Trigonal RbLuTe2 from first principles

RbLuTe2 was built from RbLuS2 (R-3m) by replacing S by Te.

How was it computed?
Structure relaxed by PBEsol in the program VASP. Also run on that structure: the hybrid HSE06@PBE (GPAW).

Computing times, on virtual CPUs of a shared Intel Xeon server
Method | k-points | One run
PBEsol (VASP) | 8×8×8 | not given
r2SCAN (VASP) | 8×8×8 | not given
HSE06@PBE (GPAW) | 5×5×5 | 9.5 min on 4 CPUs
One run is the wall time to compute the 4-atom cell from scratch, at fixed geometry with those k-points, plus any analysis of its bands, orbitals and charges, which differs between methods.

Spin-orbit coupling is left out of the properties listed below, though the crystal holds Te. For the thermal conductivity, force constants were fitted to randomly displaced supercells, with k-meshes of their own, for the phonons' Boltzmann equation with three-phonon, four-phonon and isotope scattering. The crystal is perfect, ordered and at its 0 K volume, and conduction by electrons is left out. With PBEsol, half of 51 measured crystals came within a fifth and nine in ten within a factor of 1.7, not counting the softest and most anharmonic, for which no value is given. Heat that tunnels between modes is added, by Wigner's formula. A learned potential lacks long-range dipole forces, and is typically 10 to 25% from DFT.

What does the calculation predict?
Property | Method and value
Band gap (eV) | PBEsol gives 1.16, HSE06@PBE gives 1.97
Formation energy (eV/atom) | PBEsol gives −1.303
Volume per atom (Å³) | PBEsol gives 34.88
Mean lattice thermal conductivity at 300 K (W/(m K)) | PBEsol gives 2.16

In PBEsol the gap is indirect; the valence edge is mainly Te p; the conduction edge is mainly Lu d. The machine-learned potential PET-OMAD-S disagrees on the mean lattice thermal conductivity at 300 K, giving 1.56 W/(m K).

What is known of its stability?
At 0 K, PBEsol finds no imaginary vibration at the zone centre.

Where are the atoms?
The crystal is trigonal (R-3m). Its primitive cell in JSON:
{"lattice_angstrom": [[2.1896, 3.7925, 0.0], [-2.1896, 3.7925, 0.0], [0.0, -2.5283, 8.4017]], "species": ["Te", "Te", "Rb", "Lu"], "fractional": [[0.2326, 0.2326, 0.6979], [0.7674, 0.7674, 0.3021], [0.0, 0.0, 0.0], [0.5, 0.5, 0.5]]}